Relaxed structures: MoIr

Films of MoIr with (11-20) faces were cut to different thicknesses. Each has the bulk's composition, and bare surfaces. The in-plane lattice was held at the bulk's, and all atoms relaxed.

MoIr (P-6m2), relaxed in PBEsol (GPAW):
{"group": "P-6m2", "cell": {"a": 2.752, "c": 4.426}, "sites": [["Ir", "1d", "1/3", "2/3", 0.5], ["Mo", "1e", "2/3", "1/3", 0]]}

The (11-20) surface of MoIr (P-6m2), 5.5 Å film, relaxed in PBEsol (GPAW):
8
Lattice="4.4265 0 0 0 4.7663 0 0 0 17.1324" pbc="T T F"
Ir 2.213 0.68 6.699
Mo 0 4.105 6.667
Ir 2.213 3.098 7.779
Mo 0 1.65 7.851
Mo 0 4.033 9.282
Ir 2.213 0.715 9.354
Ir 2.213 3.063 10.433
Mo 0 1.722 10.466

The (11-20) surface of MoIr (P-6m2), 6.9 Å film, relaxed in PBEsol (GPAW):
10
Lattice="4.4265 0 0 0 4.7663 0 0 0 18.5098" pbc="T T F"
Mo 0 4.093 6.578
Ir 2.213 0.712 6.657
Mo 0 1.588 7.822
Ir 2.213 3.132 7.857
Ir 2.213 0.779 9.255
Mo 0 4 9.255
Mo 0 1.588 10.688
Ir 2.213 3.132 10.652
Ir 2.213 0.712 11.853
Mo 0 4.093 11.932

The (11-20) surface of MoIr (P-6m2), 8.3 Å film, relaxed in PBEsol (GPAW):
12
Lattice="4.4265 0 0 0 4.7663 0 0 0 19.8873" pbc="T T F"
Ir 2.213 0.704 6.646
Mo 0 4.087 6.621
Mo 0 1.575 7.817
Ir 2.213 3.137 7.88
Mo 0 3.998 9.242
Ir 2.213 0.797 9.279
Mo 0 1.615 10.645
Ir 2.213 3.18 10.609
Ir 2.213 0.754 12.007
Mo 0 3.958 12.07
Ir 2.213 3.088 13.241
Mo 0 1.704 13.266

The (11-20) surface of MoIr (P-6m2), 9.6 Å film, relaxed in PBEsol (GPAW):
14
Lattice="4.4265 0 0 0 4.7663 0 0 0 21.2648" pbc="T T F"
Mo 0 4.064 6.634
Ir 2.213 0.701 6.653
Mo 0 1.583 7.828
Ir 2.213 3.132 7.862
Mo 0 3.992 9.224
Ir 2.213 0.799 9.297
Mo 0 1.63 10.632
Ir 2.213 3.191 10.632
Ir 2.213 0.799 11.968
Mo 0 3.992 12.041
Mo 0 1.583 13.437
Ir 2.213 3.132 13.402
Ir 2.213 0.701 14.612
Mo 0 4.064 14.63
